Relaxed structures: Sr9CaSi6

One point defect at a time was put into Sr9CaSi6: Sr vacancy (site 1 of 3); Sr vacancy (site 2 of 3); Si interstitial. The perfect cell has 32 atoms. Its lattice was held, and the atoms relaxed.

Sr9CaSi6 (C2/m), relaxed in PBEsol:
{"group": "C2/m", "cell": {"a": 11.168, "b": 15.684, "c": 7.897, "beta": 135.0}, "sites": [["Ca", "2b", 0, 0.5, 0], ["Si", "4g", 0, 0.2491, 0], ["Si", "4i", 0.1057, 0.5, 0.7187], ["Si", "4i", 0.113, 0, 0.5074], ["Sr", "2a", 0, 0, 0], ["Sr", "8j", 0.178, 0.3589, 0.4957], ["Sr", "8j", 0.1823, 0.1411, 0.8603]]}

A neutral Sr vacancy (site 1 of 3) in Sr9CaSi6 (C2/m), 32-atom cell, relaxed in PBEsol:
{"group": "C2/m", "cell": {"a": 11.168, "b": 15.684, "c": 11.168, "beta": 90.0}, "sites": [["Ca", "2b", 0, 0.5, 0], ["Ca", "2c", 0, 0, 0.5], ["Si", "4g", 0, 0.2621, 0], ["Si", "4h", 0, 0.2472, 0.5], ["Si", "4i", 0.1414, 0.5, 0.7524], ["Si", "4i", 0.1453, 0, 0.2632], ["Si", "4i", 0.2359, 0.5, 0.1468], ["Si", "4i", 0.247, 0, 0.6399], ["Sr", "2d", 0, 0.5, 0.5], ["Sr", "8j", 0.0662, 0.3564, 0.2486], ["Sr", "8j", 0.0664, 0.1331, 0.7644], ["Sr", "8j", 0.2374, 0.1339, 0.0648], ["Sr", "8j", 0.2477, 0.1433, 0.4314]]}

A neutral Sr vacancy (site 2 of 3) in Sr9CaSi6 (C2/m), 32-atom cell, relaxed in PBEsol:
31
Lattice="-3.9484 3.9484 7.8422 -3.9484 3.9484 -7.8422 -7.8972 -7.8972 0" pbc="T T T"
Sr -11.778 -3.948 -7.689
Ca -7.888 0.004 -7.624
Sr -6.471 2.544 -5.607
Sr -9.41 -2.385 -5.19
Si -7.804 0.119 -3.983
Si -3.992 3.798 -3.899
Sr -9.243 -5.428 -2.21
Sr -6.347 -2.64 -2.167
Sr -5.407 1.42 -2.165
Sr -9.393 2.684 -2.228
Sr -6.479 5.409 -2.223
Sr -8.484 -0.284 -0.778
Ca -11.646 -3.711 -0.49
Si -8.7 -3.225 0.047
Si -4.78 -0.88 -0.034
Si -3.096 0.891 -0.026
Si -7.056 3.114 -0.045
Si -8.766 4.809 0.001
Si -6.932 -4.841 0.11
Si -12.636 -0.849 0.082
Si -11.159 0.976 0.249
Sr -5.436 1.439 2.044
Sr -9.427 -5.357 2.214
Sr -6.498 -2.386 2.162
Sr -9.243 2.458 2.194
Sr -6.342 5.272 2.187
Sr -10.384 -1.452 2.251
Si -11.798 -3.954 4.012
Si -7.898 -0.007 4.001
Sr -6.457 2.52 5.643
Sr -9.213 -2.574 5.691

A neutral Si interstitial in Sr9CaSi6 (C2/m), 32-atom cell, relaxed in PBEsol:
33
Lattice="-3.9484 3.9484 7.8422 -3.9484 3.9484 -7.8422 -7.8972 -7.8972 0" pbc="T T T"
Sr -4.018 3.874 -7.555
Sr -9.296 -2.507 -5.57
Sr -6.605 2.489 -5.62
Si -11.842 -3.947 -3.922
Si -7.918 0.015 -3.902
Sr -5.337 1.443 -2.281
Sr -6.523 5.351 -2.26
Sr -9.246 -5.377 -2.218
Sr -10.447 -1.349 -2.226
Sr -9.393 2.537 -2.233
Sr -6.588 -2.472 -2.125
Ca -11.785 -3.854 -0.246
Si -4.741 -0.874 -0.107
Si -3.035 0.849 -0.138
Si -7 3.167 -0.11
Si -8.803 -3.085 0.029
Sr -7.856 0.092 -0.046
Si -8.816 4.773 -0.016
Si -7.07 -4.798 0.115
Si -12.655 -0.961 0.119
Si -11.022 0.844 0.078
Sr -5.051 1.706 1.938
Sr -9.324 -5.297 2.25
Sr -6.445 -2.506 2.198
Sr -9.386 2.595 2.173
Sr -6.431 5.263 2.234
Sr -10.365 -1.465 2.328
Si -7.307 0.423 3.076
Si -11.833 -3.952 3.938
Si -8.382 -0.465 4.785
Sr -6.431 2.445 5.515
Sr -9.57 -2.808 5.901
Ca -7.978 -0.056 7.804
